Relaxed structures from a DFT study of Na on As's site in As2Te3 (C2/m)

They can include metastable forms and reference structures, such as a clean host or a free molecule. Learned potentials proposed many of the starting structures, and made any amorphous part.

A periodic cell (As39NaTe60), relaxed in r2SCAN+rVV10:
100
Lattice="-14.6132 0 -0.0479 -6.4507 10.0542 -9.9761 -6.4507 -10.0542 -9.9761" pbc="T T T"
Te -14.811 0.042 -19.601
As -17.37 0.001 -18.565
Te -12.761 2.228 -17.195
Te -12.711 -2.096 -17.086
Te -19.98 0.026 -17.14
Te -16.445 -1.989 -16.631
Te -16.469 2.051 -16.634
Te -23.785 -0.296 -16.01
As -11.677 -4.052 -15.669
As -18.916 -1.979 -15.639
As -18.91 2.034 -15.598
As -11.691 4.064 -15.609
Na -12.188 0.177 -14.984
As -22.503 1.802 -14.48
As -15.22 -0.038 -14.37
As -15.164 4.027 -14.394
As -15.061 -4.043 -14.34
As -21.979 -2.126 -14.287
Te -9.968 -1.931 -13.704
Te -10.172 -5.994 -13.334
Te -17.506 -4.046 -13.326
Te -17.622 -0.03 -13.319
Te -17.594 4.028 -13.338
Te -10.203 6.04 -13.278
Te -10.217 2.015 -13.217
Te -14.006 -1.986 -12.873
Te -14.086 2.007 -12.887
Te -21.328 4.036 -12.878
Te -14.073 6.026 -12.872
Te -13.982 -6.036 -12.833
Te -21.241 -0.005 -12.829
Te -21.19 -4.164 -12.66
As -9.363 -8.057 -11.368
As -16.562 -6.089 -11.368
As -16.64 -2.033 -11.372
As -16.699 2.006 -11.413
As -9.239 4.051 -11.41
As -16.631 6.062 -11.407
As -9.311 8.016 -11.363
As -9.329 -4.05 -11.309
As -9.273 0.062 -11.337
Te -11.891 -8.023 -10.316
Te -11.869 -3.966 -10.309
Te -19.139 -2.081 -10.279
Te -11.828 0.015 -10.309
Te -19.208 1.977 -10.347
Te -11.856 4.033 -10.326
Te -19.202 6.066 -10.318
Te -11.864 8.048 -10.325
Te -19.107 -6.109 -10.244
Te -15.675 0.022 -9.678
Te -15.689 4.022 -9.698
Te -15.703 8.025 -9.651
Te -15.675 -8.075 -9.613
Te -8.391 -5.946 -9.629
Te -15.628 -4.016 -9.639
Te -8.342 -2.003 -9.591
Te -8.341 2.004 -9.645
Te -8.339 6.043 -9.633
As -18.19 0.053 -8.578
As -10.914 2.082 -8.583
As -18.2 4.034 -8.576
As -10.891 6.03 -8.603
As -18.389 7.959 -8.56
As -18.373 -8.026 -8.527
As -10.977 -6.005 -8.535
As -18.132 -3.992 -8.514
As -10.878 -1.954 -8.548
Te -13.524 -6.002 -7.098
Te -6.18 -3.933 -7.082
Te -13.501 -1.959 -7.093
Te -6.201 0.018 -7.089
Te -13.478 2.046 -7.113
Te -6.227 3.951 -7.148
Te -13.498 6.031 -7.138
Te -17.296 2.026 -6.686
Te -9.967 4.032 -6.665
Te -17.354 5.98 -6.737
Te -17.336 -6.095 -6.554
Te -10.008 -4.015 -6.613
Te -17.275 -1.984 -6.637
Te -9.966 0.024 -6.608
As -12.422 -3.954 -5.557
As -5.114 -1.958 -5.58
As -12.401 0.04 -5.589
As -5.127 2.023 -5.602
As -12.394 4.05 -5.604
As -15.926 -4.042 -4.381
As -8.691 -1.987 -4.392
As -15.905 0.001 -4.354
As -8.639 1.991 -4.356
As -15.859 4.005 -4.307
Te -11.129 -1.991 -3.38
Te -11.075 2.038 -3.358
Te -3.748 0.025 -3.319
Te -14.856 -2.002 -2.877
Te -7.573 -0.011 -2.868
Te -14.84 1.99 -2.832
As -10.19 -0.012 -1.307
Te -12.769 0.003 -0.319

A periodic cell (As19NaTe30, charge +1, net moment 1 μB), relaxed in r2SCAN+rVV10:
50
Lattice="-0.8559 0 9.9521 7.3066 -10.0542 0.0239 7.3066 10.0542 0.0239" pbc="T T T"
Te 12.702 -0.002 0.216
Te 5.366 -6 0.312
Te 5.369 5.996 0.305
Te 5.256 -2.012 0.406
Te 5.264 2.015 0.395
As 2.592 -2.071 1.301
As 10.268 -0.009 1.256
As 2.603 2.066 1.296
As 10.174 -4.052 1.505
As 10.169 4.044 1.51
Te 7.284 -7.985 2.618
Te 7.268 7.975 2.615
Te 7.486 -3.92 2.771
Te 7.486 3.908 2.777
Te 7.714 -0.004 2.918
Te 11.055 -2.065 3.329
Te 5.009 0.002 3.281
Te 11.058 2.059 3.327
Te 3.48 -3.946 3.368
Te 3.49 3.943 3.361
As 8.249 -6.07 4.133
As 8.238 6.064 4.133
As 8.664 -2.173 4.45
As 8.672 2.159 4.457
Na 1.014 -0.002 4.751
As 5.263 -6.001 5.694
As 5.423 -1.92 5.677
As 12.397 0.002 5.655
As 5.424 1.896 5.668
As 5.265 5.996 5.693
Te 2.901 -1.956 6.415
Te 2.906 1.948 6.408
Te 10.034 -4.104 6.533
Te 10.033 4.101 6.536
Te 9.951 0 6.561
Te 6.205 -8.069 7.105
Te 6.204 8.069 7.1
Te 6.304 -4.08 7.249
Te 6.308 4.077 7.246
Te 6.395 -0.011 7.289
As 10.792 -2.1 8.494
As 10.786 2.095 8.496
As 3.629 -3.983 8.579
As 3.575 -0.006 8.568
As 3.639 3.973 8.563
Te 0.979 -0.005 9.436
Te 8.346 -6.09 9.58
Te 8.324 -2.063 9.614
Te 8.32 2.056 9.615
Te 8.34 6.083 9.584

A periodic cell (As39NaTe60, charge +1, net moment 1 μB), relaxed in r2SCAN+rVV10:
100
Lattice="-14.6132 0 -0.0479 -6.4507 10.0542 -9.9761 -6.4507 -10.0542 -9.9761" pbc="T T T"
Te -14.878 0.011 -19.547
As -17.393 0.019 -18.69
Te -12.657 -2.083 -17.072
Te -12.686 2.123 -17.072
Te -20.034 0.004 -17.034
Te -16.501 -2.038 -16.589
Te -16.519 2.045 -16.597
Te -22.78 0.018 -16.541
As -11.657 -4.039 -15.615
As -11.671 4.075 -15.619
As -18.851 -2.198 -15.403
As -18.88 2.214 -15.417
Na -12.003 0.023 -14.908
As -15.169 4.002 -14.464
As -15.166 -4.036 -14.45
As -22.273 -1.985 -14.365
As -15.242 -0.019 -14.439
As -22.264 1.974 -14.35
Te -17.612 -4.067 -13.409
Te -10.112 -1.992 -13.373
Te -10.101 2 -13.359
Te -17.608 4.058 -13.422
Te -10.199 -6.052 -13.296
Te -17.638 0.005 -13.341
Te -10.177 6.05 -13.279
Te -14.081 2.003 -12.952
Te -14.075 -6.034 -12.894
Te -14.08 -2.025 -12.945
Te -14.054 6.002 -12.891
Te -21.255 -0.011 -12.782
Te -21.286 -4.126 -12.744
Te -21.259 4.101 -12.709
As -9.36 -8.004 -11.386
As -16.608 -6.135 -11.375
As -9.286 -4.054 -11.356
As -16.689 -2.028 -11.427
As -9.304 -0.008 -11.428
As -16.682 2.013 -11.421
As -16.576 6.109 -11.366
As -9.345 7.989 -11.371
As -9.264 4.044 -11.337
Te -11.909 -8.017 -10.362
Te -11.89 -4.007 -10.36
Te -11.866 0.008 -10.419
Te -11.891 8.007 -10.36
Te -19.174 -6.112 -10.268
Te -19.197 -2.048 -10.341
Te -19.193 2.059 -10.335
Te -11.871 4.019 -10.341
Te -19.155 6.116 -10.25
Te -15.68 -8.018 -9.651
Te -15.67 -4.016 -9.694
Te -15.703 -0.005 -9.742
Te -15.656 4.012 -9.677
Te -15.651 8.006 -9.663
Te -8.404 -6.021 -9.61
Te -8.375 -2.02 -9.642
Te -8.364 2.004 -9.635
Te -8.389 6.023 -9.595
As -10.935 -1.991 -8.66
As -10.966 -5.968 -8.578
As -18.178 -3.999 -8.571
As -18.231 0.015 -8.616
As -10.925 2.001 -8.649
As -18.164 4.027 -8.551
As -10.944 5.987 -8.564
As -18.352 -7.97 -8.531
As -18.34 7.998 -8.531
Te -13.565 -1.973 -7.197
Te -13.562 1.987 -7.2
Te -13.553 -5.958 -7.058
Te -6.219 -3.959 -7.126
Te -6.225 0.008 -7.138
Te -6.214 3.986 -7.125
Te -13.537 5.981 -7.053
Te -10.042 -3.978 -6.688
Te -17.32 -1.997 -6.689
Te -10.041 -0.011 -6.667
Te -17.317 1.978 -6.677
Te -10.039 3.972 -6.663
Te -17.334 -6.014 -6.623
Te -17.32 6.008 -6.609
As -12.493 0.008 -5.691
As -12.472 -3.917 -5.634
As -5.156 -1.975 -5.626
As -5.158 2.005 -5.623
As -12.479 3.938 -5.634
As -8.658 -2.002 -4.366
As -8.68 1.963 -4.372
As -15.87 -4.033 -4.301
As -15.916 -0.021 -4.328
As -15.899 4.003 -4.334
Te -11.092 -1.995 -3.351
Te -3.762 -0.01 -3.327
Te -11.105 1.977 -3.339
Te -7.567 -0.011 -2.857
Te -14.852 -1.997 -2.805
Te -14.88 1.976 -2.815
As -10.184 -0.014 -1.324
Te -12.76 -0.009 -0.282

A periodic cell (As19NaTe30, charge +1, net moment 1 μB), relaxed in r2SCAN+rVV10 with forces of up to 0.11 eV/Å left:
50
Lattice="-0.8559 0 9.9521 7.3066 -10.0542 0.0239 7.3066 10.0542 0.0239" pbc="T T T"
Te 12.713 0.018 0.269
Te 5.371 -5.986 0.354
Te 5.236 -1.995 0.45
Te 5.267 2.036 0.434
Te 5.384 6.007 0.364
As 2.576 -2.056 1.334
As 10.265 -0.016 1.293
As 2.619 2.103 1.343
As 10.181 -4.028 1.541
As 10.183 4.043 1.571
Te 7.273 -7.952 2.649
Te 7.248 7.977 2.67
Te 7.472 -3.903 2.784
Te 7.508 3.911 2.869
Te 7.729 0.026 2.965
Te 5.02 0.01 3.301
Te 3.493 -3.926 3.404
Te 11.039 -2.046 3.386
Te 11.09 2.072 3.387
Te 3.476 3.976 3.417
As 8.23 -6.04 4.168
As 8.256 6.085 4.189
As 8.626 -2.144 4.457
Na 1.29 0.016 4.573
As 8.722 2.199 4.561
As 5.231 -5.995 5.72
As 5.387 -1.912 5.718
As 12.451 0.013 5.705
As 5.414 1.919 5.72
As 5.28 6.017 5.753
Te 2.872 -1.944 6.476
Te 2.894 1.976 6.464
Te 10.051 -4.078 6.588
Te 9.997 0.004 6.61
Te 10.001 4.107 6.588
Te 6.208 -8.035 7.146
Te 6.228 8.078 7.172
Te 6.274 -4.077 7.281
Te 6.38 -0.003 7.323
Te 6.311 4.078 7.298
As 10.83 -2.081 8.532
As 10.793 2.082 8.538
As 3.624 -3.977 8.642
As 3.559 0.019 8.604
As 3.644 4.006 8.607
Te 0.973 0.028 9.49
Te 8.349 -6.061 9.623
Te 8.345 -2.046 9.648
Te 8.329 6.08 9.636
Te 8.323 2.055 9.667

A periodic cell (As39NaTe60, charge +1, net moment 1 μB), relaxed in r2SCAN+rVV10:
100
Lattice="-14.6132 0 -0.0479 -6.4507 10.0542 -9.9761 -6.4507 -10.0542 -9.9761" pbc="T T T"
Te -14.891 0.002 -19.544
As -17.408 0.006 -18.69
Te -12.663 -2.088 -17.066
Te -12.68 2.116 -17.065
Te -20.05 -0.008 -17.037
Te -16.528 -2.04 -16.59
Te -16.511 2.045 -16.59
Te -22.796 -0.013 -16.541
As -11.66 -4.05 -15.618
As -11.666 4.07 -15.616
As -18.899 -2.173 -15.44
As -18.849 2.246 -15.372
Na -12.031 0.015 -14.879
As -15.176 3.991 -14.489
As -15.179 -4.048 -14.445
As -22.284 -2 -14.358
As -15.253 -0.028 -14.44
As -22.279 1.962 -14.362
Te -17.615 -4.064 -13.39
Te -10.123 -1.999 -13.367
Te -10.109 1.995 -13.359
Te -17.619 4.057 -13.446
Te -10.208 -6.058 -13.292
Te -17.645 -0.002 -13.339
Te -10.183 6.046 -13.282
Te -14.092 1.999 -12.964
Te -14.077 -6.043 -12.896
Te -14.087 -2.032 -12.943
Te -14.069 5.996 -12.904
Te -21.267 -0.018 -12.786
Te -21.293 -4.134 -12.734
Te -21.27 4.096 -12.718
As -9.369 -8.008 -11.377
As -16.609 -6.127 -11.378
As -9.29 -4.06 -11.351
As -16.69 -2.038 -11.427
As -9.312 -0.009 -11.43
As -16.683 1.996 -11.423
As -16.577 6.116 -11.36
As -9.351 7.982 -11.376
As -9.271 4.036 -11.338
Te -11.92 -8.02 -10.356
Te -11.9 -4.006 -10.354
Te -11.874 0.007 -10.415
Te -11.901 8.004 -10.365
Te -19.173 -6.113 -10.264
Te -19.199 -2.054 -10.337
Te -19.195 2.049 -10.338
Te -11.88 4.01 -10.345
Te -19.165 6.111 -10.253
Te -15.67 -4.016 -9.689
Te -15.705 0 -9.739
Te -15.664 4.011 -9.681
Te -15.66 8 -9.658
Te -15.679 -8.027 -9.65
Te -8.41 -6.025 -9.607
Te -8.377 -2.022 -9.645
Te -8.365 2.001 -9.635
Te -8.397 6.018 -9.596
As -10.941 -1.992 -8.66
As -10.928 2 -8.651
As -10.974 -5.966 -8.573
As -18.179 -4 -8.567
As -18.234 0.011 -8.616
As -18.172 4.023 -8.558
As -10.955 5.981 -8.569
As -18.35 -7.972 -8.531
As -18.356 7.992 -8.528
Te -13.564 -1.965 -7.191
Te -13.56 1.99 -7.194
Te -6.216 -3.961 -7.117
Te -6.225 0.005 -7.142
Te -6.219 3.975 -7.126
Te -13.553 5.974 -7.07
Te -13.546 -5.956 -7.035
Te -10.038 -3.979 -6.688
Te -17.317 -1.997 -6.688
Te -10.037 -0.008 -6.665
Te -17.32 1.978 -6.678
Te -10.042 3.975 -6.66
Te -17.328 -6.019 -6.622
Te -17.324 6.001 -6.613
As -12.487 0.013 -5.684
As -12.464 -3.904 -5.627
As -5.152 -1.974 -5.623
As -5.159 1.999 -5.624
As -12.483 3.946 -5.633
As -8.674 -2.005 -4.373
As -8.691 1.957 -4.374
As -15.877 -4.032 -4.306
As -15.925 -0.022 -4.326
As -15.908 3.998 -4.328
Te -11.105 -1.995 -3.354
Te -3.771 -0.011 -3.325
Te -11.113 1.977 -3.333
Te -7.578 -0.017 -2.862
Te -14.861 -1.998 -2.803
Te -14.892 1.971 -2.809
As -10.187 -0.009 -1.321
Te -12.764 -0.011 -0.279

A periodic cell (As19NaTe30, charge +1, net moment 1 μB), relaxed in HSE06:
50
Lattice="-0.8559 0 9.9521 7.3066 -10.0542 0.0239 7.3066 10.0542 0.0239" pbc="T T T"
Te 12.697 0 0.241
Te 5.347 -5.993 0.335
Te 5.353 5.994 0.327
Te 5.253 -2.021 0.44
Te 5.259 2.028 0.43
As 2.615 -2.059 1.33
As 10.285 -0.002 1.264
As 2.627 2.061 1.332
As 10.197 -4.056 1.551
As 10.189 4.056 1.555
Te 7.28 -7.932 2.613
Te 7.266 7.932 2.607
Te 7.51 -3.906 2.807
Te 7.502 3.902 2.803
Te 7.715 0 2.964
Te 5.032 0.011 3.347
Te 3.458 -3.934 3.399
Te 11.048 -2.064 3.355
Te 11.044 2.063 3.353
Te 3.473 3.939 3.395
As 8.251 -6.064 4.141
As 8.235 6.062 4.137
As 8.668 -2.164 4.469
As 8.663 2.157 4.465
Na 0.983 -0.003 4.761
As 12.401 0.006 5.728
As 5.472 1.904 5.748
As 5.272 -5.998 5.756
As 5.468 -1.918 5.756
As 5.273 6.001 5.753
Te 2.957 -1.949 6.472
Te 2.963 1.946 6.462
Te 10.067 -4.098 6.572
Te 9.97 0.003 6.616
Te 10.069 4.102 6.578
Te 6.2 8.074 7.148
Te 6.2 -8.066 7.153
Te 6.305 -4.085 7.309
Te 6.306 4.09 7.305
Te 6.418 -0.006 7.351
As 10.786 -2.109 8.533
As 10.785 2.114 8.537
As 3.621 -3.969 8.618
As 3.588 -0.003 8.623
As 3.629 3.964 8.607
Te 1.015 0.001 9.473
Te 8.375 -6.104 9.626
Te 8.368 6.102 9.627
Te 8.351 -2.058 9.659
Te 8.349 2.06 9.658

A periodic cell (As19NaTe30), relaxed in HSE06:
50
Lattice="-0.8559 0 9.9521 7.3066 -10.0542 0.0239 7.3066 10.0542 0.0239" pbc="T T T"
Te 5.346 -5.994 0.336
Te 12.689 0.001 0.254
Te 5.343 5.994 0.329
Te 5.254 -2 0.387
Te 5.255 2.008 0.38
As 10.258 0.004 1.243
As 2.61 -2.055 1.326
As 2.617 2.057 1.328
As 10.193 -4.059 1.546
As 10.192 4.06 1.547
Te 7.341 -7.972 2.697
Te 7.333 7.971 2.69
Te 7.531 -3.916 2.848
Te 7.525 3.913 2.838
Te 7.73 -0.001 2.987
Te 5.04 0.011 3.323
Te 3.512 -3.948 3.357
Te 11.08 -2.061 3.352
Te 11.076 2.061 3.353
Te 3.522 3.949 3.35
As 8.317 -6.067 4.167
As 8.304 6.064 4.161
As 8.717 -2.175 4.495
As 8.709 2.167 4.485
Na 1.062 -0.007 4.798
As 5.244 -6.011 5.745
As 5.395 -1.926 5.74
As 12.396 0.004 5.719
As 5.396 1.916 5.731
As 5.241 6.015 5.741
Te 2.909 -2 6.466
Te 2.912 1.995 6.456
Te 10.042 -4.085 6.573
Te 9.972 0.005 6.611
Te 10.046 4.089 6.579
Te 6.189 -8.062 7.148
Te 6.187 8.068 7.142
Te 6.272 -4.099 7.305
Te 6.355 -0.003 7.317
Te 6.267 4.106 7.302
As 10.793 -2.109 8.55
As 10.794 2.114 8.547
As 3.627 -3.98 8.62
As 3.538 -0.003 8.565
As 3.626 3.977 8.61
Te 0.992 -0.003 9.471
Te 8.356 -6.09 9.648
Te 8.349 -2.046 9.642
Te 8.35 2.051 9.639
Te 8.358 6.087 9.648

A periodic cell (As19NaTe30, charge -2), relaxed in HSE06:
50
Lattice="-0.8559 0 9.9521 7.3066 -10.0542 0.0239 7.3066 10.0542 0.0239" pbc="T T T"
Te 5.387 -5.957 0.321
Te 12.786 0.002 0.326
Te 5.389 5.963 0.32
Te 5.316 -2 0.38
Te 5.315 2.006 0.38
As 10.157 -4.111 1.317
As 10.155 4.115 1.32
As 10.339 0.001 1.468
As 2.759 -1.882 1.617
As 2.758 1.889 1.612
Te 7.418 -7.939 2.732
Te 7.53 -3.898 2.689
Te 7.654 0.001 2.723
Te 7.528 3.903 2.689
Te 7.418 7.944 2.734
Te 11.107 -2.028 3.335
Te 11.105 2.031 3.336
Te 3.557 -4.002 3.376
Te 3.572 0.005 3.351
Te 3.56 4.005 3.373
As 8.362 -5.975 4.138
As 8.359 5.979 4.141
As 8.655 -1.991 4.189
As 8.653 1.993 4.188
Na 0.917 0.004 4.896
As 5.348 -6.008 5.777
As 5.264 -2.011 5.771
As 12.444 0.006 5.769
As 5.264 2.018 5.772
As 5.353 6.016 5.777
Te 10.191 -4.014 6.549
Te 2.792 -2.038 6.576
Te 2.793 2.045 6.576
Te 10.186 4.021 6.551
Te 10.043 0.002 6.67
Te 6.309 -8.069 7.19
Te 6.33 -3.975 7.242
Te 6.28 0.002 7.218
Te 6.333 3.98 7.243
Te 6.31 8.079 7.191
As 3.567 -3.951 8.603
As 10.896 -2.059 8.59
As 10.896 2.066 8.591
As 3.57 3.956 8.602
As 3.519 0.001 8.674
Te 8.381 -6.005 9.547
Te 8.434 -1.982 9.63
Te 8.434 1.986 9.63
Te 8.379 6.009 9.552
Te 1.012 0 9.654

A periodic cell (As19NaTe30, charge +1, net moment 1 μB), relaxed in DD-RSH-CAM:
50
Lattice="-0.8559 0 9.9521 7.3066 -10.0542 0.0239 7.3066 10.0542 0.0239" pbc="T T T"
Te 12.712 0 0.244
Te 5.361 -5.998 0.342
Te 5.366 6.001 0.334
Te 5.266 2.02 0.443
Te 5.261 -2.013 0.455
As 2.604 -2.058 1.326
As 10.286 -0.002 1.28
As 2.616 2.06 1.328
As 10.183 -4.061 1.547
As 10.175 4.061 1.55
Te 7.263 -7.963 2.614
Te 7.251 7.965 2.609
Te 7.506 -3.904 2.803
Te 7.498 3.9 2.8
Te 7.725 -0.001 2.96
Te 5.031 0.01 3.346
Te 3.453 -3.922 3.408
Te 11.069 -2.064 3.365
Te 11.066 2.063 3.362
Te 3.468 3.927 3.402
As 8.233 -6.073 4.149
As 8.217 6.072 4.144
As 8.678 -2.162 4.488
As 8.674 2.155 4.484
Na 0.982 -0.002 4.77
As 5.283 -5.999 5.744
As 5.476 -1.91 5.739
As 12.387 0.006 5.705
As 5.48 1.897 5.731
As 5.284 6.002 5.741
Te 2.954 -1.952 6.466
Te 2.96 1.948 6.456
Te 10.063 -4.112 6.567
Te 9.948 0.003 6.614
Te 10.065 4.116 6.571
Te 6.196 -8.073 7.156
Te 6.194 8.08 7.151
Te 6.319 -4.079 7.31
Te 6.32 4.084 7.306
Te 6.421 -0.006 7.369
As 10.798 -2.11 8.536
As 10.797 2.115 8.539
As 3.635 -3.97 8.609
As 3.598 -0.003 8.613
As 3.643 3.966 8.598
Te 0.997 0.001 9.459
Te 8.365 -6.091 9.616
Te 8.357 6.089 9.617
Te 8.338 -2.062 9.663
Te 8.336 2.064 9.661

A periodic cell (As19NaTe30), relaxed in DD-RSH-CAM:
50
Lattice="-0.8559 0 9.9521 7.3066 -10.0542 0.0239 7.3066 10.0542 0.0239" pbc="T T T"
Te 5.361 -5.997 0.345
Te 12.704 0.001 0.258
Te 5.358 5.996 0.338
Te 5.257 -1.997 0.404
Te 5.257 2.005 0.396
As 2.597 -2.055 1.322
As 10.258 0.004 1.256
As 2.604 2.057 1.323
As 10.179 -4.061 1.54
As 10.178 4.062 1.542
Te 7.322 -8.001 2.697
Te 7.314 8.001 2.69
Te 7.531 -3.912 2.846
Te 7.525 3.909 2.837
Te 7.741 -0.002 2.985
Te 5.039 0.01 3.321
Te 3.508 -3.935 3.364
Te 11.104 -2.062 3.36
Te 11.101 2.061 3.361
Te 3.52 3.936 3.357
As 8.301 -6.077 4.172
As 8.288 6.074 4.167
As 8.73 -2.172 4.516
As 8.723 2.164 4.507
Na 1.053 -0.006 4.806
As 5.251 -6.013 5.73
As 5.405 -1.919 5.724
As 12.379 0.004 5.696
As 5.406 1.909 5.717
As 5.248 6.016 5.725
Te 2.908 -1.997 6.463
Te 2.91 1.992 6.453
Te 10.036 -4.1 6.567
Te 9.948 0.005 6.613
Te 10.04 4.103 6.572
Te 6.184 -8.067 7.149
Te 6.182 8.072 7.143
Te 6.287 -4.096 7.305
Te 6.363 -0.004 7.335
Te 6.282 4.103 7.302
As 10.808 2.115 8.55
As 3.636 -3.982 8.61
As 10.806 -2.111 8.552
As 3.553 -0.003 8.562
As 3.636 3.98 8.6
Te 0.977 -0.002 9.455
Te 8.343 -6.076 9.635
Te 8.338 -2.051 9.645
Te 8.338 2.055 9.642
Te 8.345 6.074 9.636

A periodic cell (As19NaTe30, charge -2), relaxed in DD-RSH-CAM:
50
Lattice="-0.8559 0 9.9521 7.3066 -10.0542 0.0239 7.3066 10.0542 0.0239" pbc="T T T"
Te 5.405 -5.962 0.331
Te 12.8 0.002 0.329
Te 5.406 5.967 0.331
Te 5.333 -1.997 0.388
Te 5.332 2.003 0.388
As 10.15 -4.105 1.326
As 10.147 4.109 1.33
As 10.322 0.001 1.462
As 2.76 -1.887 1.604
As 2.758 1.893 1.599
Te 7.404 -7.967 2.727
Te 7.524 -3.901 2.687
Te 7.655 0.001 2.725
Te 7.523 3.907 2.687
Te 7.403 7.973 2.728
Te 11.116 -2.035 3.335
Te 11.115 2.037 3.336
Te 3.555 -4 3.388
Te 3.548 0.005 3.382
Te 3.558 4.003 3.385
As 8.344 -5.991 4.146
As 8.341 5.995 4.148
As 8.659 -1.995 4.207
As 8.657 1.997 4.206
Na 0.901 0.004 4.912
As 12.433 0.006 5.749
As 5.354 -6.007 5.769
As 5.278 -2.01 5.75
As 5.278 2.017 5.752
As 5.359 6.015 5.769
Te 10.182 -4.02 6.546
Te 10.177 4.027 6.549
Te 2.796 -2.037 6.568
Te 2.796 2.045 6.569
Te 10.026 0.002 6.662
Te 6.309 -8.075 7.195
Te 6.282 0.002 7.223
Te 6.31 8.084 7.194
Te 6.333 -3.975 7.251
Te 6.336 3.981 7.251
As 3.582 -3.957 8.596
As 10.91 -2.057 8.588
As 10.909 2.065 8.588
As 3.585 3.962 8.595
As 3.533 0.002 8.656
Te 8.377 -6.023 9.549
Te 8.42 -1.983 9.623
Te 1.006 0.001 9.642
Te 8.42 1.987 9.623
Te 8.374 6.027 9.554
